Relaxed structures: YScGa2N4

In YScGa2N4, every Sc atom was replaced by Al or In. Each began in the structure of YScGa2N4, and the atoms and the lattice relaxed within its symmetry.

YAlGa2N4 (R3m), held on the lattice of YScGa2N4, relaxed in PBEsol (VASP):
{"group": "R3m", "cell": {"a": 3.173, "c": 30.483}, "sites": [["Al", "3a", 0, 0, 0.4961], ["Ga", "3a", 0, 0, 0.0025], ["Ga", "3a", 0, 0, 0.7503], ["N", "3a", 0, 0, 0.126], ["N", "3a", 0, 0, 0.3775], ["N", "3a", 0, 0, 0.6309], ["N", "3a", 0, 0, 0.8677], ["Y", "3a", 0, 0, 0.2489]]}
